Relaxed structures: Ni3AuIn2

In Ni3AuIn2, every In atom was replaced by Ag or Sn. Each began in the structure of Ni3AuIn2, and the atoms and the lattice relaxed within its symmetry.

Ni3AuAg2 (P-3m1), held on the lattice of Ni3AuIn2, spin-polarized, relaxed in PBE (VASP):
{"group": "P-3m1", "cell": {"a": 4.402, "c": 5.405}, "sites": [["Ag", "2d", "1/3", "2/3", 0.8388], ["Au", "1b", 0, 0, 0.5], ["Ni", "1a", 0, 0, 0], ["Ni", "2d", "1/3", "2/3", 0.3415]]}
